Relaxed structures: NbCu4

In NbCu4, a fraction x of the Nb atoms was replaced by Ti. Every composition used one cell of 15 atoms with 3 of these sites, and the atoms and the lattice relaxed.

TiNb2Cu12 (I4/m), relaxed in PBEsol:
{"group": "I4/m", "cell": {"a": 5.673, "c": 11.642}, "sites": [["Cu", "8h", 0.0924, 0.6966, 0.5], ["Cu", "16i", 0.0876, 0.6986, 0.1655], ["Nb", "4e", 0, 0, 0.334], ["Ti", "2a", 0, 0, 0]]}

Ti2NbCu12 (I4/m), relaxed in PBEsol:
{"group": "I4/m", "cell": {"a": 5.709, "c": 11.343}, "sites": [["Cu", "8h", 0.0912, 0.7, 0.5], ["Cu", "16i", 0.0953, 0.6973, 0.1677], ["Nb", "2a", 0, 0, 0], ["Ti", "4e", 0, 0, 0.3327]]}
